Ga7AlAs7Sb (R3m)

The starting structure is that of GaAs (F-43m), with 1/8 of the Ga replaced by Al and 1/8 of the As replaced by Sb in one ordered arrangement.

We optimised the atoms and lattice with plane-wave r2SCAN in our DFT code, keeping the symmetry. We then ran the hybrid HSE06 (our DFT code) on the result.

Computing times, on virtual CPUs of a shared AMD EPYC server
Method | k-points | One run
r2SCAN (our DFT code) | 7×7×7 | 2.3 min on 2 CPUs
SCAN+rVV10 (VASP) | 7×7×7 | not given
r2SCAN+D3(BJ) (our DFT code) | 7×7×7 | 1.7 min on 2 CPUs
HSE06 (our DFT code) | 4×4×4 | 2.5 min on 6 CPUs
r2SCANh+SOC (our DFT code) | 4×4×4 | 6.6 min on 16 CPUs
One run is the wall time to compute the 16-atom cell from scratch, at fixed geometry with those k-points, plus any analysis of its bands, orbitals and charges, which differs between methods.

Spin-orbit coupling is left out of the properties listed below, though the crystal holds Sb. For the thermal conductivity, force constants were fitted to randomly displaced supercells, with k-meshes of their own, for the phonons' Boltzmann equation with three-phonon, four-phonon and isotope scattering. The crystal is perfect, ordered and at its 0 K volume, and conduction and scattering by electrons are left out. With r2SCAN or PBEsol, half of about 90 measured crystals came within a fifth and nine in ten within a factor of 2, not counting the softest and most anharmonic, for which no value is given. Where a gap was too narrow for Born charges, long-range dipole forces are left out, which in tests changed a value by up to about 10%. A random alloy can conduct several times less than an ordered one, and tens of times less if its masses differ widely. A learned potential lacks long-range dipole forces, and is typically 10 to 25% from DFT.

data_Ga7AlAs7Sb
_symmetry_space_group_name_H-M 'R3m'
_symmetry_Int_Tables_number 160
_cell_length_a 4.051
_cell_length_b 4.051
_cell_length_c 79.381
_cell_angle_alpha 90
_cell_angle_beta 90
_cell_angle_gamma 120
loop_
_atom_site_label
_atom_site_fract_x
_atom_site_fract_y
_atom_site_fract_z
Al1 0 0 0.4998
Ga1 0 0 0.0022
Ga2 0 0 0.6227
Ga3 0 0 0.2485
Ga4 0 0 0.8741
Ga5 0 0 0.1253
Ga6 0 0 0.7509
Ga7 0 0 0.3766
As1 0 0 0.5919
As2 0 0 0.2175
As3 0 0 0.8431
As4 0 0 0.4688
As5 0 0 0.0943
As6 0 0 0.72
As7 0 0 0.3456
Sb1 0 0 0.9689

Band gap (eV): r2SCAN gives 0.13, HSE06 gives 0.53
Formation energy (eV/atom): r2SCAN gives −0.433
Volume per atom (Å³): r2SCAN gives 23.50
Mean lattice thermal conductivity at 300 K (W/(m K)): r2SCAN gives 24.5

The r2SCAN gap is so narrow that the bands may be crossed or inverted. PBEsol in our DFT code disagrees on the formation energy, giving −0.290 eV/atom.

At 0 K, r2SCAN finds no imaginary vibration at the zone centre.